Relaxed structures: MoReS4

A uniaxial stress strained MoReS4 along [001]. Positive strain is tensile. Indices refer to the conventional cell of the ordered crystal (C2/m). On the hexagonal axes of the simpler crystal in which Mo and Re aren't told apart, [001] is of the type <10-10>. The atoms and the rest of the lattice relaxed, so that the only stress is the imposed one.

MoReS4 (C2/m), relaxed in r2SCAN+D3(BJ) (VASP):
{"group": "C2/m", "cell": {"a": 25.115, "b": 3.147, "c": 5.509, "beta": 102.53}, "sites": [["Mo", "4i", 0.1252, 0.5, 0.9395], ["Re", "4i", 0.1249, 0, 0.477], ["S", "4i", 0.0594, 0, 0.7267], ["S", "4i", 0.0641, 0.5, 0.2301], ["S", "4i", 0.1861, 0.5, 0.3516], ["S", "4i", 0.1908, 0, 0.8557]]}

MoReS4 (C2/m), -2% uniaxial strain along [001], relaxed in r2SCAN+D3(BJ) (VASP):
{"group": "C2/m", "cell": {"a": 25.155, "b": 3.168, "c": 5.399, "beta": 102.29}, "sites": [["Mo", "4i", 0.1252, 0.5, 0.9414], ["Re", "4i", 0.1249, 0, 0.4763], ["S", "4i", 0.0592, 0, 0.7288], ["S", "4i", 0.0637, 0.5, 0.2319], ["S", "4i", 0.1864, 0.5, 0.3546], ["S", "4i", 0.1909, 0, 0.8585]]}

MoReS4 (C2/m), -2% uniaxial strain along [001], relaxed in PBE+D3(BJ) (VASP):
{"group": "C2/m", "cell": {"a": 24.743, "b": 3.125, "c": 5.337, "beta": 102.3}, "sites": [["Mo", "4i", 0.1251, 0.5, 0.9426], ["Re", "4i", 0.1248, 0, 0.4742], ["S", "4i", 0.057, 0, 0.7267], ["S", "4i", 0.0611, 0.5, 0.2284], ["S", "4i", 0.1888, 0.5, 0.3556], ["S", "4i", 0.193, 0, 0.86]]}

MoReS4 (C2/m), -1% uniaxial strain along [001], relaxed in r2SCAN+D3(BJ) (VASP):
{"group": "C2/m", "cell": {"a": 25.136, "b": 3.157, "c": 5.454, "beta": 102.41}, "sites": [["Mo", "4i", 0.1252, 0.5, 0.9404], ["Re", "4i", 0.1249, 0, 0.4767], ["S", "4i", 0.0593, 0, 0.7277], ["S", "4i", 0.0639, 0.5, 0.2309], ["S", "4i", 0.1862, 0.5, 0.3531], ["S", "4i", 0.1909, 0, 0.8572]]}

MoReS4 (C2/m), -1% uniaxial strain along [001], relaxed in PBE+D3(BJ) (VASP):
{"group": "C2/m", "cell": {"a": 24.715, "b": 3.119, "c": 5.392, "beta": 102.44}, "sites": [["Mo", "4i", 0.1251, 0.5, 0.9414], ["Re", "4i", 0.1248, 0, 0.4753], ["S", "4i", 0.0571, 0, 0.7258], ["S", "4i", 0.0615, 0.5, 0.2277], ["S", "4i", 0.1885, 0.5, 0.3543], ["S", "4i", 0.193, 0, 0.859]]}

MoReS4 (C2/m), +1% uniaxial strain along [001], relaxed in r2SCAN+D3(BJ) (VASP):
{"group": "C2/m", "cell": {"a": 25.094, "b": 3.138, "c": 5.564, "beta": 102.64}, "sites": [["Mo", "4i", 0.1252, 0.5, 0.939], ["Re", "4i", 0.1249, 0, 0.4773], ["S", "4i", 0.0595, 0, 0.726], ["S", "4i", 0.0642, 0.5, 0.2296], ["S", "4i", 0.1859, 0.5, 0.3505], ["S", "4i", 0.1906, 0, 0.8545]]}

MoReS4 (C2/m), +1% uniaxial strain along [001], relaxed in PBE+D3(BJ) (VASP):
{"group": "C2/m", "cell": {"a": 24.655, "b": 3.107, "c": 5.501, "beta": 102.71}, "sites": [["Mo", "4i", 0.1251, 0.5, 0.9394], ["Re", "4i", 0.1248, 0, 0.4769], ["S", "4i", 0.0572, 0, 0.7242], ["S", "4i", 0.062, 0.5, 0.2265], ["S", "4i", 0.188, 0.5, 0.3518], ["S", "4i", 0.1929, 0, 0.857]]}

MoReS4 (C2/m), +2% uniaxial strain along [001], relaxed in r2SCAN+D3(BJ) (VASP):
{"group": "C2/m", "cell": {"a": 25.063, "b": 3.13, "c": 5.619, "beta": 102.77}, "sites": [["Mo", "4i", 0.1251, 0.5, 0.9383], ["Re", "4i", 0.1249, 0, 0.4771], ["S", "4i", 0.0596, 0, 0.7249], ["S", "4i", 0.0644, 0.5, 0.2288], ["S", "4i", 0.1857, 0.5, 0.3492], ["S", "4i", 0.1905, 0, 0.853]]}

MoReS4 (C2/m), +2% uniaxial strain along [001], relaxed in PBE+D3(BJ) (VASP):
{"group": "C2/m", "cell": {"a": 24.634, "b": 3.101, "c": 5.555, "beta": 102.82}, "sites": [["Mo", "4i", 0.1252, 0.5, 0.9385], ["Re", "4i", 0.1249, 0, 0.4777], ["S", "4i", 0.0573, 0, 0.7236], ["S", "4i", 0.0624, 0.5, 0.2261], ["S", "4i", 0.1877, 0.5, 0.3507], ["S", "4i", 0.1929, 0, 0.856]]}

MoReS4 (C2/m), +2% uniaxial strain along [001], other dimensions held, relaxed in r2SCAN+D3(BJ) (VASP):
{"group": "C2/m", "cell": {"a": 25.141, "b": 3.147, "c": 5.619, "beta": 102.77}, "sites": [["Mo", "4i", 0.1251, 0.5, 0.9393], ["Re", "4i", 0.1249, 0, 0.4771], ["S", "4i", 0.0601, 0, 0.7259], ["S", "4i", 0.0647, 0.5, 0.2299], ["S", "4i", 0.1854, 0.5, 0.3502], ["S", "4i", 0.1901, 0, 0.8535]]}

MoReS4 (C2/m), +2% uniaxial strain along [001], other dimensions held, relaxed in PBE+D3(BJ) (VASP):
{"group": "C2/m", "cell": {"a": 24.711, "b": 3.113, "c": 5.555, "beta": 102.81}, "sites": [["Mo", "4i", 0.1252, 0.5, 0.9385], ["Re", "4i", 0.1249, 0, 0.4775], ["S", "4i", 0.0576, 0, 0.7239], ["S", "4i", 0.0626, 0.5, 0.2265], ["S", "4i", 0.1875, 0.5, 0.3508], ["S", "4i", 0.1925, 0, 0.856]]}
